Relaxed structures: TaNbIn2Se4

Hydrostatic pressure was applied to TaNbIn2Se4. The atoms and the lattice relaxed at each pressure.

TaNbIn2Se4 (P-6m2), relaxed in PBEsol (VASP):
{"group": "P-6m2", "cell": {"a": 3.392, "c": 36.869}, "sites": [["In", "1c", "1/3", "2/3", 0], ["In", "1d", "1/3", "2/3", 0.5], ["In", "2h", "1/3", "2/3", 0.249], ["Nb", "2i", "2/3", "1/3", 0.1245], ["Se", "2h", "1/3", "2/3", 0.0793], ["Se", "2h", "1/3", "2/3", 0.1697], ["Se", "2h", "1/3", "2/3", 0.3293], ["Se", "2h", "1/3", "2/3", 0.4198], ["Ta", "2i", "2/3", "1/3", 0.3745]]}

TaNbIn2Se4 (P-6m2), at 1.5 GPa, relaxed in PBEsol (VASP):
{"group": "P-6m2", "cell": {"a": 3.363, "c": 36.504}, "sites": [["In", "1c", "1/3", "2/3", 0], ["In", "1d", "1/3", "2/3", 0.5], ["In", "2h", "1/3", "2/3", 0.2491], ["Nb", "2i", "2/3", "1/3", 0.1245], ["Se", "2h", "1/3", "2/3", 0.0786], ["Se", "2h", "1/3", "2/3", 0.1703], ["Se", "2h", "1/3", "2/3", 0.3286], ["Se", "2h", "1/3", "2/3", 0.4204], ["Ta", "2i", "2/3", "1/3", 0.3745]]}

TaNbIn2Se4 (P-6m2), at 3 GPa, relaxed in PBEsol (VASP):
{"group": "P-6m2", "cell": {"a": 3.337, "c": 36.203}, "sites": [["In", "1c", "1/3", "2/3", 0], ["In", "1d", "1/3", "2/3", 0.5], ["In", "2h", "1/3", "2/3", 0.2491], ["Nb", "2i", "2/3", "1/3", 0.1245], ["Se", "2h", "1/3", "2/3", 0.0781], ["Se", "2h", "1/3", "2/3", 0.1709], ["Se", "2h", "1/3", "2/3", 0.3281], ["Se", "2h", "1/3", "2/3", 0.4209], ["Ta", "2i", "2/3", "1/3", 0.3745]]}

TaNbIn2Se4 (P-6m2), at 4.5 GPa, relaxed in PBEsol (VASP):
{"group": "P-6m2", "cell": {"a": 3.312, "c": 35.943}, "sites": [["In", "1c", "1/3", "2/3", 0], ["In", "1d", "1/3", "2/3", 0.5], ["In", "2h", "1/3", "2/3", 0.2492], ["Nb", "2i", "2/3", "1/3", 0.1245], ["Se", "2h", "1/3", "2/3", 0.0777], ["Se", "2h", "1/3", "2/3", 0.1714], ["Se", "2h", "1/3", "2/3", 0.3276], ["Se", "2h", "1/3", "2/3", 0.4214], ["Ta", "2i", "2/3", "1/3", 0.3745]]}
